VRu2NiSi4 (Pm)

This crystal was derived from HfPt2NiSi4 (Pm; itself made from PtSi by substitution) by replacing Pt by Ru, then replacing Hf by V.

Structure relaxed by PBEsol in the program VASP.

Computing times, on virtual CPUs of a shared Intel Xeon server
Method | k-points | One run
PBEsol (VASP) | 6×13×7 | 2.4 min on 2 CPUs
r2SCAN (VASP) | 6×13×7 | 3.4 min on 6 CPUs
One run is the wall time to compute the 8-atom cell from scratch, at fixed geometry with those k-points, plus any analysis of its bands, orbitals and charges, which differs between methods.

The properties listed below are for a state with no moment on Ni. The density of states is a broadened average over interpolated bands, and can be 20% or more from the value at the Fermi level itself. A review of the runs doubts the density of states, as the average over energy may be far from the value at the Fermi level itself, and can even change the other way.

data_VRu2NiSi4
_symmetry_space_group_name_H-M 'Pm'
_symmetry_Int_Tables_number 6
_cell_length_a 5.616
_cell_length_b 2.955
_cell_length_c 6.279
_cell_angle_alpha 90
_cell_angle_beta 90.95
_cell_angle_gamma 90
loop_
_atom_site_label
_atom_site_fract_x
_atom_site_fract_y
_atom_site_fract_z
Si1 0.6711 0 0.0792
Si2 0.3264 0.5 0.9431
Si3 0.1846 0 0.447
Si4 0.8221 0.5 0.534
Ni1 0.488 0.5 0.3095
V1 0.9899 0 0.8095
Ru1 0.5192 0 0.7031
Ru2 0.9988 0.5 0.1745

Property | PBEsol
Formation energy (eV/atom) | −0.532
Volume per atom (Å³) | 13.02
Density of states at E_F (states/eV per atom) | 0.65

It has no band gap in PBEsol, and the states at the Fermi level are mainly V d and Ru d. The machine-learned potential SevenNet-0 has no result, as it relaxes the parent to another structure.